Cu2ScInW4O16 (C2)

This crystal was derived from CuInW2O8 (C2/c) by replacing 50% of the In by Sc in an ordered pattern.

PBEsol: plane-wave DFT (VASP), gave the structure
HSE06: hybrid DFT (VASP), at the PBEsol geometry
PET-OMAD-S: machine-learned potential, relaxed for itself

Computing times, on virtual CPUs of a shared server
Method | k-points | One run
PBEsol (VASP) | 3×3×5 | 4.2 min on 4 CPUs
r2SCAN (VASP) | 3×3×5 | 4.8 min on 12 CPUs
HSE06 (VASP) | 2×2×3 | 9.1 min on 16 CPUs
PET-OMAD-S | n/a | 1 s on 1 CPU
One run is the wall time to compute the 24-atom cell from scratch, at fixed geometry with those k-points, plus any analysis of its bands, orbitals and charges, which differs between methods.

The HSE06 k-mesh misses a band edge, which was reached by a step of 0.09 eV along the PBEsol bands. Spin-orbit coupling is left out of the properties listed below, though the crystal holds W. In PBEsol, the valence edge lies off the points of symmetry and was only roughly located, which at times puts the hole mass 10% or more off.

Monoclinic, C2 (No. 5), with a = 9.521 Å, b = 11.572 Å, c = 4.968 Å, β = 91.4°
O 4c (0.372, 0.3178, 0.146), 4c (0.140, 0.4485, 0.314), 4c (0.118, 0.6876, 0.345), 4c (0.116, 0.3100, 0.850), 4c (0.127, 0.1826, 0.346), 4c (0.143, 0.0552, 0.814), 4c (0.359, 0.0516, 0.186), 4c (0.146, 0.9479, 0.314)
Cu 2a (0, 0.6611, 0), 2b (0, 0.3349, 1/2)
Sc 2a (0, 0.1624, 0)
In 2b (0, 0.8379, 1/2)
W 4c (0.258, 0.0872, 0.501), 4c (0.261, 0.9133, 0.001)

Sc has 6 O at 2.08 to 2.18 Å; In has 6 O at 2.12 to 2.22 Å; Cu has 6 O at 2.05 to 2.31 Å.

Property | Method and value
Band gap (eV) | PBEsol gives 0.82, HSE06 gives 1.67
Formation energy (eV/atom) | PBEsol gives −2.082
Volume per atom (Å³) | PBEsol gives 11.40, PET-OMAD-S gives 11.39
Bulk modulus (GPa) | PET-OMAD-S gives 134
Harmonic-mean hole mass (m_e) | PBEsol gives 1.96

In PBEsol the gap is nearly direct; the valence edge is mainly Cu d.

At 0 K, PET-OMAD-S finds no imaginary vibration in a supercell of 48 atoms.